Relaxed structures: TaSe2

Shear strain was applied to TaSe2 between [11-20] and [0001]. The strain is the decrease of the right angle between them, in hundredths of a radian. Only the atoms relaxed in the strained cells.

TaSe2 (P63mc), relaxed in BEEF-vdW (VASP):
{"group": "P6_3mc", "cell": {"a": 3.479, "c": 27.526}, "sites": [["Se", "2a", 0, 0, 0.062], ["Se", "2a", 0, 0, 0.4397], ["Se", "2b", "1/3", "2/3", 0.6891], ["Se", "2b", "1/3", "2/3", 0.8115], ["Ta", "2b", "1/3", "2/3", 0.0009], ["Ta", "2b", "1/3", "2/3", 0.2503]]}

TaSe2 (P63mc), +2.25% shear strain between [11-20] and [0001], relaxed in r2SCAN+D3(BJ) (VASP):
{"group": "Cc", "cell": {"a": 3.45, "b": 5.976, "c": 25.677, "beta": 91.29}, "sites": [["Se", "4a", 0.0079, 0.3312, 0.3146], ["Se", "4a", 0.0118, 0.0002, 0.0636], ["Se", "4a", 0.4882, 0.1688, 0.6852], ["Se", "4a", 0.4921, 0.4998, 0.4343], ["Ta", "4a", 0.0019, 0.3335, 0.9988], ["Ta", "4a", 0.4981, 0.1646, 0.25]]}

TaSe2 (P63mc), +2.25% shear strain between [11-20] and [0001], relaxed in rev-vdW-DF2 (VASP):
{"group": "Cc", "cell": {"a": 3.448, "b": 5.972, "c": 25.55, "beta": 91.29}, "sites": [["Se", "4a", 0.0078, 0.3318, 0.3161], ["Se", "4a", 0.0119, 0, 0.5645], ["Se", "4a", 0.4881, 0.1682, 0.6843], ["Se", "4a", 0.4922, 0.4999, 0.9328], ["Ta", "4a", 0.002, 0.3333, 0.9985], ["Ta", "4a", 0.498, 0.1652, 0.2503]]}

TaSe2 (P63mc), +2.25% shear strain between [11-20] and [0001], relaxed in BEEF-vdW (VASP):
{"group": "Cc", "cell": {"a": 3.479, "b": 6.026, "c": 27.556, "beta": 91.29}, "sites": [["Se", "4a", 0.0068, 0.3314, 0.311], ["Se", "4a", 0.0144, 0.0002, 0.5601], ["Se", "4a", 0.4856, 0.1687, 0.6888], ["Se", "4a", 0.4931, 0.4998, 0.9378], ["Ta", "4a", 0.0037, 0.3331, 0.9989], ["Ta", "4a", 0.4962, 0.1647, 0.2499]]}

TaSe2 (P63mc), +4.5% shear strain between [11-20] and [0001], relaxed in r2SCAN+D3(BJ) (VASP):
{"group": "Cc", "cell": {"a": 3.451, "b": 5.976, "c": 25.682, "beta": 92.58}, "sites": [["Se", "4a", 0.016, 0.324, 0.3146], ["Se", "4a", 0.0239, 0.0008, 0.0636], ["Se", "4a", 0.4762, 0.176, 0.6852], ["Se", "4a", 0.4841, 0.4994, 0.4342], ["Ta", "4a", 0.0039, 0.3341, 0.9988], ["Ta", "4a", 0.496, 0.1573, 0.25]]}

TaSe2 (P63mc), +4.5% shear strain between [11-20] and [0001], relaxed in rev-vdW-DF2 (VASP):
{"group": "Cc", "cell": {"a": 3.449, "b": 5.972, "c": 25.555, "beta": 92.58}, "sites": [["Se", "4a", 0.0133, 0.3235, 0.3162], ["Se", "4a", 0.0266, 0.0028, 0.0645], ["Se", "4a", 0.4735, 0.1766, 0.6844], ["Se", "4a", 0.4867, 0.4972, 0.4327], ["Ta", "4a", 0.0066, 0.3361, 0.9984], ["Ta", "4a", 0.4933, 0.1568, 0.2504]]}

TaSe2 (P63mc), +4.5% shear strain between [11-20] and [0001], relaxed in BEEF-vdW (VASP):
{"group": "Cc", "cell": {"a": 3.48, "b": 6.026, "c": 27.56, "beta": 92.58}, "sites": [["Se", "4a", 0.0127, 0.0078, 0.5604], ["Se", "4a", 0.0299, 0.3284, 0.3107], ["Se", "4a", 0.4701, 0.4921, 0.9382], ["Se", "4a", 0.4874, 0.1717, 0.6884], ["Ta", "4a", 0.0086, 0.3383, 0.7496], ["Ta", "4a", 0.4913, 0.1745, 0.4993]]}

TaSe2 (P63mc), +6.75% shear strain between [11-20] and [0001], relaxed in r2SCAN+D3(BJ) (VASP):
{"group": "Cc", "cell": {"a": 3.452, "b": 5.976, "c": 25.689, "beta": 93.84}, "sites": [["Se", "4a", 0.032, 0.0407, 0.686], ["Se", "4a", 0.0967, 0.0406, 0.8155], ["Se", "4a", 0.1522, 0.2925, 0.4334], ["Se", "4a", 0.2165, 0.2925, 0.5628], ["Ta", "4a", 0.0646, 0.374, 0.7508], ["Ta", "4a", 0.1845, 0.3742, 0.998]]}

TaSe2 (P63mc), +6.75% shear strain between [11-20] and [0001], relaxed in rev-vdW-DF2 (VASP):
{"group": "Cc", "cell": {"a": 3.45, "b": 5.972, "c": 25.563, "beta": 93.87}, "sites": [["Se", "4a", 0.0289, 0.0415, 0.9318], ["Se", "4a", 0.0947, 0.0416, 0.0637], ["Se", "4a", 0.4057, 0.2077, 0.6852], ["Se", "4a", 0.4709, 0.2079, 0.817], ["Ta", "4a", 0.0616, 0.3749, 0.9976], ["Ta", "4a", 0.4382, 0.1256, 0.2512]]}

TaSe2 (P63mc), +6.75% shear strain between [11-20] and [0001], relaxed in BEEF-vdW (VASP):
{"group": "Cc", "cell": {"a": 3.481, "b": 6.026, "c": 27.552, "beta": 93.37}, "sites": [["Se", "4a", 0.0423, 0.0365, 0.6894], ["Se", "4a", 0.0992, 0.0365, 0.8118], ["Se", "4a", 0.1497, 0.2955, 0.437], ["Se", "4a", 0.2063, 0.2956, 0.5594], ["Ta", "4a", 0.0709, 0.3698, 0.7507], ["Ta", "4a", 0.1781, 0.3711, 0.9982]]}
